Relaxed structures: GaAlAsSb

Films of GaAlAsSb with (010) faces were cut to different thicknesses. Each has the bulk's composition, and bare surfaces. Indices refer to the conventional cell of the ordered crystal (Pmm2). On the tetragonal axes of the simpler crystal in which Al and Ga aren't told apart, (010) is of the type {100}. The in-plane lattice was held at the bulk's, and all atoms relaxed.

The (010) surface of GaAlAsSb (Pmm2), 6.3 Å film, relaxed in HSE06:
12
Lattice="4.1894 0 0 0 11.7756 0 0 0 17.1837" pbc="T T F"
Sb 0 7.203 6.171
As 0 1.593 6.344
Al 2.095 2.749 6.938
Ga 2.095 8.575 6.882
Ga 0 0.47 8.592
As 2.095 4.564 8.592
Al 0 5.97 8.592
Sb 2.095 10.6 8.592
Al 2.095 2.749 10.245
Ga 2.095 8.575 10.302
As 0 1.593 10.839
Sb 0 7.203 11.013

The (010) surface of GaAlAsSb (Pmm2), 6.3 Å film, relaxed in PBEsol:
12
Lattice="4.1804 0 0 0 11.7184 0 0 0 17.1837" pbc="T T F"
Sb 0 7.168 6.167
As 0 1.566 6.336
Ga 2.09 8.523 6.909
Al 2.09 2.726 6.952
Ga 0 0.495 8.592
As 2.09 4.555 8.592
Al 0 5.964 8.592
Sb 2.09 10.563 8.592
Al 2.09 2.726 10.231
Ga 2.09 8.523 10.274
As 0 1.566 10.848
Sb 0 7.168 11.017

The (010) surface of GaAlAsSb (Pmm2), 6.3 Å film, relaxed in r2SCAN:
12
Lattice="4.1863 0 0 0 11.7623 0 0 0 17.1837" pbc="T T F"
Sb 0 7.199 6.171
As 0 1.591 6.347
Al 2.093 2.747 6.93
Ga 2.093 8.564 6.885
Ga 0 0.472 8.592
As 2.093 4.554 8.592
Al 0 5.958 8.592
Sb 2.093 10.588 8.592
Al 2.093 2.747 10.253
Ga 2.093 8.564 10.299
As 0 1.591 10.837
Sb 0 7.199 11.013

The (010) surface of GaAlAsSb (Pmm2), 14.6 Å film, relaxed in HSE06:
28
Lattice="4.1894 0 0 0 11.7756 0 0 0 25.5512" pbc="T T F"
Sb 0 7.11 6.1
As 0 1.535 6.405
Ga 2.095 8.441 6.892
Al 2.095 2.626 7.088
Al 0 5.806 8.45
Sb 2.095 10.477 8.545
Ga 0 0.299 8.558
As 2.095 4.453 8.684
Sb 0 7.333 10.632
As 0 1.65 10.689
Al 2.095 3.026 10.73
Ga 2.095 8.909 10.673
Ga 0 0.282 12.776
As 2.095 4.409 12.776
Al 0 5.774 12.776
Sb 2.095 10.48 12.776
Al 2.095 3.026 14.822
As 0 1.65 14.862
Sb 0 7.333 14.919
Ga 2.095 8.909 14.878
As 2.095 4.453 16.867
Ga 0 0.299 16.993
Sb 2.095 10.477 17.006
Al 0 5.806 17.101
Al 2.095 2.626 18.463
Ga 2.095 8.441 18.66
As 0 1.535 19.146
Sb 0 7.11 19.451

The (010) surface of GaAlAsSb (Pmm2), 14.6 Å film, relaxed in PBEsol:
28
Lattice="4.1804 0 0 0 11.7184 0 0 0 25.5512" pbc="T T F"
Sb 0 7.08 6.106
As 0 1.502 6.411
Ga 2.09 8.389 6.93
Al 2.09 2.593 7.117
Al 0 5.787 8.455
Ga 0 0.305 8.575
Sb 2.09 10.433 8.56
As 2.09 4.439 8.694
Sb 0 7.304 10.636
As 0 1.643 10.694
Al 2.09 3.013 10.732
Ga 2.09 8.87 10.68
Ga 0 0.286 12.776
As 2.09 4.389 12.776
Al 0 5.748 12.776
Sb 2.09 10.435 12.776
Al 2.09 3.013 14.819
As 0 1.643 14.857
Sb 0 7.304 14.915
Ga 2.09 8.87 14.871
As 2.09 4.439 16.858
Ga 0 0.305 16.976
Sb 2.09 10.433 16.991
Al 0 5.787 17.097
Al 2.09 2.593 18.434
Ga 2.09 8.389 18.621
As 0 1.502 19.14
Sb 0 7.08 19.446

The (010) surface of GaAlAsSb (Pmm2), 14.6 Å film, relaxed in r2SCAN:
28
Lattice="4.1863 0 0 0 11.7623 0 0 0 25.5512" pbc="T T F"
Sb 0 7.106 6.103
As 0 1.53 6.414
Ga 2.093 8.431 6.893
Al 2.093 2.623 7.082
Al 0 5.795 8.455
Sb 2.093 10.466 8.544
Ga 0 0.3 8.566
As 2.093 4.443 8.683
Sb 0 7.329 10.633
As 0 1.648 10.693
Al 2.093 3.02 10.732
Ga 2.093 8.902 10.673
Ga 0 0.283 12.776
As 2.093 4.404 12.776
Al 0 5.768 12.776
Sb 2.093 10.47 12.776
Al 2.093 3.02 14.82
As 0 1.648 14.858
Sb 0 7.329 14.918
Ga 2.093 8.902 14.878
As 2.093 4.443 16.868
Ga 0 0.3 16.986
Sb 2.093 10.466 17.007
Al 0 5.795 17.097
Al 2.093 2.623 18.469
Ga 2.093 8.431 18.658
As 0 1.53 19.137
Sb 0 7.106 19.448

The (010) surface of GaAlAsSb (Pmm2), 18.8 Å film, relaxed in HSE06:
36
Lattice="4.1894 0 0 0 11.7756 0 0 0 29.7349" pbc="T T F"
Sb 0 7.089 6.09
As 0 1.523 6.411
Ga 2.095 8.421 6.883
Al 2.095 2.611 7.099
Al 0 5.786 8.441
Sb 2.095 10.459 8.536
Ga 0 0.282 8.561
As 2.095 4.435 8.697
Sb 0 7.316 10.615
As 0 1.634 10.695
Al 2.095 3.009 10.747
Ga 2.095 8.893 10.664
Al 0 5.746 12.748
Ga 0 0.264 12.779
As 2.095 4.382 12.804
Sb 2.095 10.463 12.767
As 0 1.644 14.867
Al 2.095 2.999 14.867
Sb 0 7.324 14.867
Ga 2.095 8.893 14.867
As 2.095 4.382 16.931
Ga 0 0.264 16.956
Al 0 5.746 16.987
Sb 2.095 10.463 16.968
As 0 1.634 19.04
Al 2.095 3.009 18.988
Sb 0 7.316 19.12
Ga 2.095 8.893 19.071
As 2.095 4.435 21.038
Ga 0 0.282 21.174
Sb 2.095 10.459 21.199
Al 0 5.786 21.294
Al 2.095 2.611 22.636
Ga 2.095 8.421 22.852
As 0 1.523 23.324
Sb 0 7.089 23.645

The (010) surface of GaAlAsSb (Pmm2), 18.8 Å film, relaxed in PBEsol:
36
Lattice="4.1804 0 0 0 11.7184 0 0 0 29.7349" pbc="T T F"
Sb 0 7.059 6.1
As 0 1.491 6.423
Ga 2.09 8.368 6.926
Al 2.09 2.578 7.134
Al 0 5.766 8.45
Ga 0 0.288 8.583
Sb 2.09 10.414 8.555
As 2.09 4.421 8.714
Sb 0 7.287 10.623
As 0 1.627 10.706
Ga 2.09 8.853 10.675
Al 2.09 2.996 10.757
Ga 0 0.266 12.784
As 2.09 4.361 12.812
Al 0 5.719 12.752
Sb 2.09 10.417 12.772
As 0 1.632 14.867
Al 2.09 2.981 14.867
Sb 0 7.296 14.867
Ga 2.09 8.856 14.867
As 2.09 4.361 16.923
Ga 0 0.266 16.951
Al 0 5.719 16.983
Sb 2.09 10.417 16.963
As 0 1.627 19.029
Al 2.09 2.996 18.978
Sb 0 7.287 19.112
Ga 2.09 8.853 19.06
As 2.09 4.421 21.021
Ga 0 0.288 21.152
Sb 2.09 10.414 21.18
Al 0 5.766 21.285
Al 2.09 2.578 22.601
Ga 2.09 8.368 22.809
As 0 1.491 23.312
Sb 0 7.059 23.635

The (010) surface of GaAlAsSb (Pmm2), 18.8 Å film, relaxed in r2SCAN:
36
Lattice="4.1863 0 0 0 11.7623 0 0 0 29.7349" pbc="T T F"
Sb 0 7.085 6.095
As 0 1.518 6.422
Ga 2.093 8.411 6.885
Al 2.093 2.607 7.094
Al 0 5.775 8.447
Sb 2.093 10.448 8.535
Ga 0 0.282 8.57
As 2.093 4.425 8.698
Sb 0 7.312 10.619
As 0 1.632 10.701
Al 2.093 3.003 10.75
Ga 2.093 8.886 10.665
Ga 0 0.265 12.782
As 2.093 4.375 12.805
Al 0 5.739 12.751
Sb 2.093 10.454 12.767
As 0 1.642 14.867
Al 2.093 2.994 14.867
Sb 0 7.321 14.867
Ga 2.093 8.887 14.867
As 2.093 4.375 16.93
Ga 0 0.265 16.953
Al 0 5.739 16.984
Sb 2.093 10.454 16.967
As 0 1.632 19.034
Al 2.093 3.003 18.985
Sb 0 7.312 19.116
Ga 2.093 8.886 19.07
As 2.093 4.425 21.037
Ga 0 0.282 21.165
Sb 2.093 10.448 21.2
Al 0 5.775 21.288
Al 2.093 2.607 22.641
Ga 2.093 8.411 22.85
As 0 1.518 23.313
Sb 0 7.085 23.64
